Relaxed structures: HfZr2TiO8

Biaxial strain was applied to HfZr2TiO8 in the (001) plane. Positive strain is tensile. Indices refer to the conventional cell of the ordered crystal (C222). On the tetragonal axes of the simpler crystal in which Ti and Hf aren't told apart, (001) is of the type {110}. The atoms and the rest of the lattice relaxed, so that the only stress is the imposed one.

HfZr2TiO8 (C222), relaxed in LDA (VASP):
{"group": "C222", "cell": {"a": 5.52, "b": 10.319, "c": 5.527}, "sites": [["Hf", "2a", 0, 0, 0], ["O", "4g", 0, 0.1998, 0], ["O", "4h", 0, 0.3063, 0.5], ["O", "8l", 0.2439, 0.4588, 0.742], ["Ti", "2c", 0, 0.5, 0.5], ["Zr", "4k", 0.25, 0.25, 0.7453]]}

HfZr2TiO8 (C222), -1% biaxial strain in the (001) plane, relaxed in PBEsol (Quantum ESPRESSO):
{"group": "C222", "cell": {"a": 5.504, "b": 10.286, "c": 5.635}, "sites": [["Hf", "2a", 0, 0, 0], ["O", "4g", 0, 0.2016, 0], ["O", "4h", 0, 0.305, 0.5], ["O", "8l", 0.2439, 0.4594, 0.7414], ["Ti", "2c", 0, 0.5, 0.5], ["Zr", "4k", 0.25, 0.25, 0.745]]}

HfZr2TiO8 (C222), -1% biaxial strain in the (001) plane, relaxed in LDA (VASP):
{"group": "C222", "cell": {"a": 5.465, "b": 10.215, "c": 5.596}, "sites": [["Hf", "2a", 0, 0, 0], ["O", "4g", 0, 0.2012, 0], ["O", "4h", 0, 0.3054, 0.5], ["O", "8l", 0.2442, 0.46, 0.7418], ["Ti", "2c", 0, 0.5, 0.5], ["Zr", "4k", 0.25, 0.25, 0.7453]]}

HfZr2TiO8 (C222), -2% biaxial strain in the (001) plane, relaxed in PBEsol (Quantum ESPRESSO):
{"group": "C222", "cell": {"a": 5.449, "b": 10.182, "c": 5.703}, "sites": [["Hf", "2a", 0, 0, 0], ["O", "4g", 0, 0.203, 0], ["O", "4h", 0, 0.3042, 0.5], ["O", "8l", 0.2443, 0.4606, 0.7412], ["Ti", "2c", 0, 0.5, 0.5], ["Zr", "4k", 0.25, 0.25, 0.7449]]}

HfZr2TiO8 (C222), -2% biaxial strain in the (001) plane, relaxed in LDA (VASP):
{"group": "C222", "cell": {"a": 5.41, "b": 10.112, "c": 5.665}, "sites": [["Hf", "2a", 0, 0, 0], ["O", "4g", 0, 0.2026, 0], ["O", "4h", 0, 0.3046, 0.5], ["O", "8l", 0.2446, 0.4612, 0.7417], ["Ti", "2c", 0, 0.5, 0.5], ["Zr", "4k", 0.25, 0.25, 0.7452]]}

HfZr2TiO8 (C222), -3% biaxial strain in the (001) plane, relaxed in PBEsol (Quantum ESPRESSO):
{"group": "C222", "cell": {"a": 5.393, "b": 10.078, "c": 5.771}, "sites": [["Hf", "2a", 0, 0, 0], ["O", "4g", 0, 0.2044, 0], ["O", "4h", 0, 0.3033, 0.5], ["O", "8l", 0.2447, 0.4618, 0.741], ["Ti", "2c", 0, 0.5, 0.5], ["Zr", "4k", 0.25, 0.25, 0.7449]]}

HfZr2TiO8 (C222), -3% biaxial strain in the (001) plane, relaxed in LDA (VASP):
{"group": "C222", "cell": {"a": 5.355, "b": 10.009, "c": 5.734}, "sites": [["Hf", "2a", 0, 0, 0], ["O", "4g", 0, 0.204, 0], ["O", "4h", 0, 0.3036, 0.5], ["O", "8l", 0.245, 0.4624, 0.7415], ["Ti", "2c", 0, 0.5, 0.5], ["Zr", "4k", 0.25, 0.25, 0.7452]]}

HfZr2TiO8 (C222), -3% biaxial strain in the (001) plane, other dimensions held, relaxed in PBEsol (Quantum ESPRESSO):
{"group": "C222", "cell": {"a": 5.393, "b": 10.078, "c": 5.566}, "sites": [["Hf", "2a", 0, 0, 0], ["O", "4g", 0, 0.2036, 0], ["O", "4h", 0, 0.304, 0.5], ["O", "8l", 0.244, 0.4616, 0.7411], ["Ti", "2c", 0, 0.5, 0.5], ["Zr", "4k", 0.25, 0.25, 0.7448]]}

HfZr2TiO8 (C222), -3% biaxial strain in the (001) plane, other dimensions held, relaxed in LDA (VASP):
{"group": "C222", "cell": {"a": 5.355, "b": 10.009, "c": 5.527}, "sites": [["Hf", "2a", 0, 0, 0], ["O", "4g", 0, 0.2032, 0], ["O", "4h", 0, 0.3044, 0.5], ["O", "8l", 0.2443, 0.4621, 0.7415], ["Ti", "2c", 0, 0.5, 0.5], ["Zr", "4k", 0.25, 0.25, 0.7451]]}
